Relaxed structures: ScZr3Cu4

The Sc and Zr atoms of ScZr3Cu4 were arranged in different patterns on the sites that they share. All patterns used one cell of 16 atoms with 8 of these sites, and the atoms and the lattice relaxed.

ScZr3Cu4 (P4/mmm), relaxed in PBEsol (VASP):
{"group": "P4/mmm", "cell": {"a": 3.217, "c": 12.944}, "sites": [["Cu", "2h", 0.5, 0.5, 0.1243], ["Cu", "2h", 0.5, 0.5, 0.3755], ["Sc", "1a", 0, 0, 0], ["Zr", "1b", 0, 0, 0.5], ["Zr", "2g", 0, 0, 0.2498]]}

ScZr3Cu4 (I4/mmm), I4/mmm order with 50% unlike pairs, relaxed in PBEsol (VASP):
{"group": "I4/mmm", "cell": {"a": 4.568, "c": 25.653}, "sites": [["Cu", "8g", 0, 0.5, 0.0645], ["Cu", "8g", 0, 0.5, 0.1855], ["Sc", "4e", 0, 0, 0.125], ["Zr", "2a", 0, 0, 0], ["Zr", "2b", 0, 0, 0.5], ["Zr", "4e", 0, 0, 0.2501], ["Zr", "4e", 0, 0, 0.3748]]}

ScZr3Cu4 (I4/mmm), I4/mmm order with 42% unlike pairs, relaxed in r2SCAN (VASP):
{"group": "I4/mmm", "cell": {"a": 4.618, "c": 25.794}, "sites": [["Cu", "4c", 0, 0.5, 0], ["Cu", "4d", 0, 0.5, 0.25], ["Cu", "8g", 0, 0.5, 0.1236], ["Sc", "4e", 0, 0, 0.0621], ["Zr", "4e", 0, 0, 0.187], ["Zr", "4e", 0, 0, 0.3124], ["Zr", "4e", 0, 0, 0.4376]]}

ScZr3Cu4 (I4/mmm), I4/mmm order with 42% unlike pairs, relaxed in PBEsol (VASP):
{"group": "I4/mmm", "cell": {"a": 4.58, "c": 25.532}, "sites": [["Cu", "4c", 0, 0.5, 0], ["Cu", "4d", 0, 0.5, 0.25], ["Cu", "8g", 0, 0.5, 0.1235], ["Sc", "4e", 0, 0, 0.0621], ["Zr", "4e", 0, 0, 0.187], ["Zr", "4e", 0, 0, 0.3124], ["Zr", "4e", 0, 0, 0.4377]]}
